Relaxed structures: In5PAs4

One point defect at a time was put into In5PAs4: As vacancy (site 3 of 4); P-on-In antisite (site 3 of 5); H interstitial. The perfect cell has 30 atoms. Its lattice was held, and the atoms relaxed.

A neutral As vacancy (site 3 of 4) in In5PAs4 (Cm), 30-atom cell, spin-polarized, relaxed in r2SCAN (VASP):
29
Lattice="0 -7.4313 0 -6.4357 3.7157 0 2.1452 -1.2386 -17.5138" pbc="T T T"
P 2.139 -8.656 -17.486
P -0.015 -4.956 -17.486
P -2.142 -1.24 -17.508
In 0.006 -4.939 -14.888
In -2.129 -1.248 -14.913
In -4.3 2.464 -14.888
As -4.28 -2.451 -13.98
As -2.162 1.216 -13.98
As 0.022 -2.49 -13.921
In -4.221 -2.214 -11.292
In -2.338 1.047 -11.292
In 0.311 -2.657 -11.205
As 0.047 -7.428 -10.584
As -2.125 -3.758 -10.584
In -4.332 0.024 -8.123
In -0.024 -7.409 -7.962
In -2.177 -3.706 -7.962
As -0.003 -4.921 -7.069
As -2.203 -1.205 -7.092
As -4.321 2.464 -7.069
In 0.019 -4.928 -4.397
In -2.181 -1.218 -4.412
In -4.303 2.447 -4.397
As -2.135 -6.177 -3.484
As -4.299 -2.494 -3.484
As -0.029 -2.461 -3.465
In -2.147 -6.187 -0.807
In -4.297 -2.478 -0.807
In -0.013 -2.47 -0.783

A neutral As vacancy (site 3 of 4) in In5PAs4 (Cm), 30-atom cell, spin-polarized, relaxed in PBEsol (VASP):
29
Lattice="0 -7.4115 0 -6.4185 3.7057 0 2.1395 -1.2352 -17.4618" pbc="T T T"
P -2.135 -1.238 -17.454
P -4.283 -4.927 -17.426
P -0.014 -4.945 -17.426
In -2.136 -1.237 -14.866
In 0.002 -4.923 -14.836
In -4.294 2.46 -14.836
As 0.013 -2.478 -13.868
As -4.275 -2.44 -13.918
As -2.164 1.216 -13.918
In 0.315 -2.653 -11.163
In -4.227 -2.19 -11.23
In -2.356 1.05 -11.23
As 0.035 -7.409 -10.55
As -2.124 -3.738 -10.55
In -4.309 0.018 -8.204
In -0.019 -7.394 -7.928
In -2.165 -3.698 -7.928
As 0.021 -4.901 -7.065
As -2.206 -1.197 -7.081
As -4.303 2.432 -7.065
In 0.035 -4.914 -4.397
In -2.176 -1.214 -4.407
In -4.285 2.427 -4.397
As -2.117 -6.161 -3.476
As -4.281 -2.498 -3.476
As -0.027 -2.455 -3.455
In -2.138 -6.171 -0.802
In -4.282 -2.475 -0.802
In -0.012 -2.464 -0.776

A neutral P-on-In antisite (site 3 of 5) in In5PAs4 (Cm), 30-atom cell, spin-polarized, relaxed in r2SCAN (VASP):
30
Lattice="0 -7.4313 0 -6.4357 3.7157 0 2.1452 -1.2386 -17.5138" pbc="T T T"
In -0.007 -4.958 -14.955
In -4.29 -4.946 -14.955
In -2.143 -1.24 -14.963
As -4.292 -2.467 -14.05
As 0.003 -2.479 -14.061
As -2.155 1.234 -14.05
In -0.002 -2.476 -11.418
In -4.306 -2.445 -11.405
In -2.181 1.236 -11.405
As -2.16 -3.706 -10.539
As -0.016 0.008 -10.539
As -4.317 0.016 -10.415
In -2.143 -3.71 -7.909
P -4.289 -0.001 -7.854
In -0.004 -0.004 -7.909
As 0.094 -4.896 -7.022
As -2.218 -1.197 -6.992
As -4.294 2.367 -7.022
In 0.042 -4.945 -4.352
In -4.278 2.436 -4.352
In -2.145 -1.239 -4.332
As -2.111 -6.189 -3.464
As -4.277 -2.509 -3.464
As 0.004 -2.48 -3.443
In -2.142 -6.19 -0.806
In -4.291 -2.481 -0.806
In 0 -2.477 -0.791
P -0.001 -7.427 -0.007
P -2.149 -3.716 -0.007
P -4.287 -0.002 -0.016

A neutral P-on-In antisite (site 3 of 5) in In5PAs4 (Cm), 30-atom cell, spin-polarized, relaxed in PBEsol (VASP):
30
Lattice="0 -7.4115 0 -6.4185 3.7057 0 2.1395 -1.2352 -17.4618" pbc="T T T"
In -4.278 -4.932 -14.913
In -0.007 -4.946 -14.913
In -2.136 -1.237 -14.922
As -4.28 -2.459 -14.009
As 0.006 -2.474 -14.02
As -2.15 1.23 -14.009
In 0.003 -2.472 -11.384
In -4.293 -2.435 -11.371
In -2.177 1.229 -11.371
As -2.153 -3.697 -10.512
As -0.014 0.008 -10.512
As -4.305 0.015 -10.366
In -2.138 -3.7 -7.888
In -0.005 -0.004 -7.888
P -4.278 0 -7.831
As 0.099 -4.878 -7.002
As -2.224 -1.186 -6.973
As -4.284 2.353 -7.002
In 0.044 -4.929 -4.34
In -2.143 -1.233 -4.319
In -4.268 2.426 -4.34
As -2.102 -6.169 -3.452
As -4.266 -2.506 -3.452
As 0.001 -2.471 -3.429
In -2.136 -6.173 -0.8
In -4.28 -2.475 -0.8
In 0 -2.47 -0.783
P -0.002 -7.407 -0.008
P -2.144 -3.707 -0.008
P -4.276 -0.002 -0.018

A neutral H interstitial in In5PAs4 (Cm), 30-atom cell, relaxed in r2SCAN (VASP):
31
Lattice="0 -7.4313 0 -6.4357 3.7157 0 2.1452 -1.2386 -17.5138" pbc="T T T"
P 0.038 -4.965 -17.477
P 2.11 -1.251 -17.482
P -2.144 -0.769 -17.391
In -4.282 -4.903 -14.912
In -0.014 -4.901 -14.906
In -2.148 -1.128 -14.842
As -4.292 -2.418 -14.056
As -0.003 -2.415 -14.053
As -2.149 -6.099 -13.975
In -4.29 -2.436 -11.408
In 0.001 -2.429 -11.405
In -2.146 -6.128 -11.344
As 0.004 -7.387 -10.513
As -2.142 -3.648 -10.497
As -4.297 0.037 -10.52
In 0 -7.414 -7.876
In -2.138 -3.686 -7.864
In -4.295 0.004 -7.887
As -4.286 -4.949 -7.023
As 0.001 -4.94 -6.982
As -2.147 -1.213 -6.978
In -4.291 2.463 -4.399
In -0.024 -4.961 -4.35
In -2.122 -1.24 -4.346
As -4.29 -2.491 -3.513
As 0.014 -2.482 -3.46
As -2.161 1.237 -3.455
In -4.289 -2.928 -0.945
In -2.054 -6.118 -0.833
In -0.088 -2.405 -0.838
H -4.287 -0.929 -0.325

A neutral H interstitial in In5PAs4 (Cm), 30-atom cell, relaxed in PBEsol (VASP):
31
Lattice="0 -7.4115 0 -6.4185 3.7057 0 2.1395 -1.2352 -17.4618" pbc="T T T"
P 0.04 -4.949 -17.422
P 2.103 -1.247 -17.429
P -2.138 -0.767 -17.341
In -4.269 -4.893 -14.869
In -0.018 -4.891 -14.862
In -2.144 -1.131 -14.803
As -4.283 -2.414 -14.016
As -0.004 -2.411 -14.012
As -2.144 -6.088 -13.932
In -4.276 -2.43 -11.376
In 0.002 -2.422 -11.372
In -2.14 -6.112 -11.308
As 0.006 -7.368 -10.481
As -2.135 -3.637 -10.464
As -4.285 0.036 -10.489
In -0.001 -7.393 -7.852
In -4.285 0.006 -7.863
In -2.132 -3.674 -7.839
As -4.275 -4.933 -7.001
As 0 -4.926 -6.96
As -2.144 -1.207 -6.956
In -4.279 2.467 -4.383
In -0.028 -4.94 -4.333
In -2.113 -1.227 -4.33
As -4.278 -2.472 -3.504
As 0.016 -2.467 -3.449
As -2.157 1.242 -3.441
In -4.277 -2.956 -0.951
In -2.052 -6.099 -0.825
In -0.083 -2.398 -0.832
H -4.272 -0.943 -0.34
